Relaxed structures: CaZrPd2Pb

In CaZrPd2Pb at 2 GPa, every Pd atom was replaced by Ni or Pt. Each began in the structure of CaZrPd2Pb, and the atoms and the lattice relaxed at 2 GPa within its symmetry.

CaZrNi2Pb (Cmmm), at 2 GPa, relaxed in PBEsol (Quantum ESPRESSO):
{"group": "Cmmm", "cell": {"a": 9.935, "b": 10.484, "c": 3.479}, "sites": [["Ca", "4j", 0, 0.1708, 0.5], ["Ni", "4g", 0.1351, 0, 0], ["Ni", "4i", 0, 0.3864, 0], ["Pb", "4e", 0.25, 0.25, 0], ["Zr", "4h", 0.1686, 0.5, 0.5]]}

CaZrPt2Pb (Cmmm), at 2 GPa, relaxed in PBEsol (Quantum ESPRESSO):
{"group": "Cmmm", "cell": {"a": 10.519, "b": 11.211, "c": 3.45}, "sites": [["Ca", "4j", 0, 0.169, 0.5], ["Pb", "4e", 0.25, 0.25, 0], ["Pt", "4g", 0.1376, 0, 0], ["Pt", "4i", 0, 0.3792, 0], ["Zr", "4h", 0.1661, 0.5, 0.5]]}
